Relaxed structures: Bi2O2Se

In Bi2O2Se, one Bi atom in 18 was replaced by Ru or Re. All runs used one cell of 45 atoms, in which the atoms and the lattice relaxed.

Ru substituting for Bi in Bi2O2Se (I4/mmm), 1 in 18, spin-polarized, relaxed in r2SCAN (doubtful: the run may have ended in a false, metastable or unconverged electronic or spin state):
{"group": "I4mm", "cell": {"a": 11.657, "c": 12.412}, "sites": [["Bi", "2a", 0, 0, 0.6817], ["Bi", "8c", 0.1584, 0.1584, 0.1817], ["Bi", "8c", 0.168, 0.168, 0.4847], ["Bi", "8d", 0, 0.3265, 0.9793], ["Bi", "8d", 0, 0.3403, 0.6828], ["O", "4b", 0, 0.5, 0.086], ["O", "8d", 0, 0.1664, 0.5793], ["O", "8d", 0, 0.1677, 0.0843], ["O", "16e", 0.1656, 0.3314, 0.5833], ["Ru", "2a", 0, 0, 0.9444], ["Se", "2a", 0, 0, 0.3217], ["Se", "8c", 0.144, 0.144, 0.8566], ["Se", "8d", 0, 0.3363, 0.3297]]}

Ru substituting for Bi in Bi2O2Se (I4/mmm), 1 in 18, spin-polarized, relaxed in PBEsol (doubtful: the run may have ended in a false, metastable or unconverged electronic or spin state):
{"group": "I4mm", "cell": {"a": 11.598, "c": 12.195}, "sites": [["Bi", "2a", 0, 0, 0.6853], ["Bi", "8c", 0.1592, 0.1592, 0.1817], ["Bi", "8c", 0.1673, 0.1673, 0.4804], ["Bi", "8d", 0, 0.3293, 0.9773], ["Bi", "8d", 0, 0.3379, 0.6849], ["O", "4b", 0, 0.5, 0.0851], ["O", "8d", 0, 0.1634, 0.0804], ["O", "8d", 0, 0.168, 0.5789], ["O", "16e", 0.1669, 0.3322, 0.5844], ["Ru", "2a", 0, 0, 0.9507], ["Se", "2a", 0, 0, 0.3312], ["Se", "8c", 0.1413, 0.1413, 0.8562], ["Se", "8d", 0, 0.3358, 0.3321]]}

Re substituting for Bi in Bi2O2Se (I4/mmm), 1 in 18, spin-polarized, relaxed in r2SCAN:
{"group": "I4mm", "cell": {"a": 11.688, "c": 12.449}, "sites": [["Bi", "2a", 0, 0, 0.7152], ["Bi", "8c", 0.1585, 0.1585, 0.484], ["Bi", "8c", 0.1791, 0.1791, 0.1914], ["Bi", "8d", 0, 0.3296, 0.9804], ["Bi", "8d", 0, 0.336, 0.6822], ["O", "4b", 0, 0.5, 0.0755], ["O", "8d", 0, 0.1634, 0.0723], ["O", "8d", 0, 0.1694, 0.5868], ["O", "16e", 0.1628, 0.3329, 0.082], ["Re", "2a", 0, 0, 0.0504], ["Se", "2a", 0, 0, 0.3617], ["Se", "8c", 0.1711, 0.1711, 0.8144], ["Se", "8d", 0, 0.3266, 0.3299]]}

Re substituting for Bi in Bi2O2Se (I4/mmm), 1 in 18, spin-polarized, relaxed in PBEsol:
{"group": "I4mm", "cell": {"a": 11.639, "c": 12.181}, "sites": [["Bi", "2a", 0, 0, 0.7192], ["Bi", "8c", 0.1597, 0.1597, 0.4832], ["Bi", "8c", 0.1774, 0.1774, 0.1929], ["Bi", "8d", 0, 0.3313, 0.975], ["Bi", "8d", 0, 0.3363, 0.6839], ["O", "4b", 0, 0.5, 0.0747], ["O", "8d", 0, 0.161, 0.0713], ["O", "8d", 0, 0.1678, 0.5892], ["O", "16e", 0.1633, 0.3329, 0.0814], ["Re", "2a", 0, 0, 0.0429], ["Se", "2a", 0, 0, 0.3512], ["Se", "8c", 0.1725, 0.1725, 0.8201], ["Se", "8d", 0, 0.3285, 0.3312]]}
